Computed properties of Li2CaPH (Cmcm)

This crystal was built from Li2SrAsH (Cmcm) by replacing As by P, then replacing Sr by Ca.

Structure relaxed by r2SCAN in the program VASP. Also run on that structure: G0W0@HSE06 (VASP). Relaxed separately: PBEsol (VASP) and the machine-learned potential SevenNet-0.

Computing times, on virtual CPUs of a shared Intel Xeon server
Method | k-points | One run
r2SCAN (VASP) | 8×8×4 | not given
r2SCAN (GPAW) | 8×8×4 | 3.7 min on 4 CPUs
PBEsol (VASP) | 8×8×4 | not given
r2SCAN+rVV10 (VASP) | 8×8×4 | not given
HSE06 (VASP) | 8×8×4 | not given
HSEsol (VASP) | 4×4×2 | not given
G0W0@HSE06 (VASP) | 4×4×2 | not given
evGW0@r2SCAN (VASP) | 4×4×2 | not given
G0W0+BSE (VASP) | 8×8×4 | not given
SevenNet-0 | n/a | under 1 s on 1 CPU
One run is the wall time to compute the 10-atom cell from scratch, at fixed geometry with those k-points, plus any analysis of its bands, orbitals and charges, which differs between methods. HSE06 (VASP) takes its exact exchange from every second k-point along each axis. The time of a method with +BSE in its name includes its semilocal bands and screening, but not the run whose gap it borrows.

The G0W0@HSE06 gap is rough, as its basis and k-mesh aren't fully converged. The formation energy's elemental references include orthorhombic P.

The crystal is orthorhombic (Cmcm). Its primitive cell in extended XYZ format, in Å:
10
Lattice="1.9884 -5.1967 0 1.9884 5.1967 0 0 0 7.1956" pbc="T T T"
H 0 0 0
H 0 0 3.598
Li 1.988 -3.44 0.454
Li 1.988 3.44 6.741
Li 1.988 3.44 4.052
Li 1.988 -3.44 3.143
P 1.988 2.307 1.799
P 1.988 -2.307 5.397
Ca 1.988 -0.634 1.799
Ca 1.988 0.634 5.397

At 0 K, SevenNet-0 finds it unstable, with imaginary vibration at the zone centre (down to 398i cm⁻¹).

Property | Method and value
Band gap (eV) | r2SCAN gives 1.57, G0W0@HSE06 gives 2.56, PBEsol gives 1.08
Formation energy (eV/atom) | r2SCAN gives −0.854, PBEsol gives −0.755, SevenNet-0 gives −0.723
Volume per atom (Å³) | r2SCAN gives 14.87, PBEsol gives 14.55, SevenNet-0 gives 15.52
Bulk modulus (GPa) | SevenNet-0 gives 48
Harmonic-mean electron mass (m_e) | r2SCAN gives 1.044, PBEsol gives 0.993
Harmonic-mean hole mass (m_e) | r2SCAN gives 0.44, PBEsol gives 0.40

In r2SCAN the gap is indirect; the valence edge is mainly P p. The self-consistent evGW0@r2SCAN in the program VASP gives a band gap of 2.60 eV. Excitons were added by the Bethe-Salpeter equation (G0W0+BSE, in VASP), on r2SCAN bands moved rigidly to the gap of G0W0@HSE06. The equation's k-mesh and limited bands can put its refractive index 5% off, or 10% near the absorption edge. Too narrow a borrowed gap puts the excitons too low by as much, and an index too high. In G0W0+BSE, the mean refractive index at 589 nm is 2.78.